Computed properties of Cu3SnO4 (I4mm)

This crystal was built from SnO (P4/nmm) by replacing 75% of the Sn by Cu in an ordered pattern.

We optimised the atoms and lattice with plane-wave r2SCAN+D3(BJ) in VASP, keeping the symmetry. For comparison we relaxed it with rev-vdW-DF2 (VASP).

Computing times, on virtual CPUs of a shared Intel Xeon server
Method | k-points | One run
r2SCAN+D3(BJ) (VASP) | 8×8×8 | not given
r2SCAN+D3(BJ) (GPAW) | 8×8×8 | 11 min on 8 CPUs
rev-vdW-DF2 (VASP) | 8×8×8 | not given
RPA@r2SCAN (VASP) | n/a | not given
One run is the wall time to compute the 8-atom cell from scratch, at fixed geometry with those k-points, plus any analysis of its bands, orbitals and charges, which differs between methods. The RPA's time for a cell covers about twenty starts of its program, on the primitive cell and several k-meshes, which count as one run.

The cell's proportions changed by 39% as it relaxed. A machine-learned potential finds that this structure, once disturbed, distorts and gains at least 257 meV per atom. r2SCAN+D3(BJ) tends to overstate a metal's moments. r2SCAN+D3(BJ) often misses the gap of magnetic compounds like this one. The density of states is a broadened average over interpolated bands, and can be 20% or more from the value at the Fermi level itself. Bulk Cu3SnO4 was computed with parallel spins. At its relaxed geometry under rev-vdW-DF2, one antiparallel start ends within 15 meV per magnetic atom, so the true order is left open. That test may not hold for r2SCAN+D3(BJ), which finds much larger moments.

The crystal is tetragonal (I4mm). Its primitive cell in POSCAR format:
Cu3SnO4
1.0
-3.8633 3.8633 0
-3.8633 -3.8633 0
3.8633 0 3.7754
O Sn Cu
4 1 3
Direct
0.9856 0.9856 0.9778
0.4922 0.4922 0.9778
0.9856 0.4922 0.9778
0.4922 0.9856 0.9778
0.8777 0.8777 0.2554
0.2554 0.2554 0.0108
0.7056 0.2056 0.9113
0.2056 0.7056 0.9113

Formation energy (eV/atom): r2SCAN+D3(BJ) gives −0.730, rev-vdW-DF2 gives −0.731
Spin moment per atom (μB): r2SCAN+D3(BJ) gives 0.14, rev-vdW-DF2 gives 0.09
Volume per atom (Å³): r2SCAN+D3(BJ) gives 14.09, rev-vdW-DF2 gives 13.77
Density of states within 0.4 eV of E_F (states/eV per atom): r2SCAN+D3(BJ) gives 0.38, rev-vdW-DF2 gives 0.50

It has no band gap in r2SCAN+D3(BJ), and the states at the Fermi level are mainly Cu d and O p. In GPAW, r2SCAN+D3(BJ) gives a formation energy of −0.670 eV/atom. The hybrid HSE06+D3(BJ) in the program VASP has no result, as it failed a test of convergence. PBEsol+DMFT in the program w2dynamics has no result, as it moved more charge than its fixed density allows.

The RPA's numerical error is about 5 meV per atom in a crystal with a clear gap and 15 in one without (40 in a magnetic metal), or at times three times that, so it doesn't resolve smaller differences. In RPA@r2SCAN (VASP), at the r2SCAN+D3(BJ) geometry, this crystal's formation energy from the elements is −0.695 eV/atom.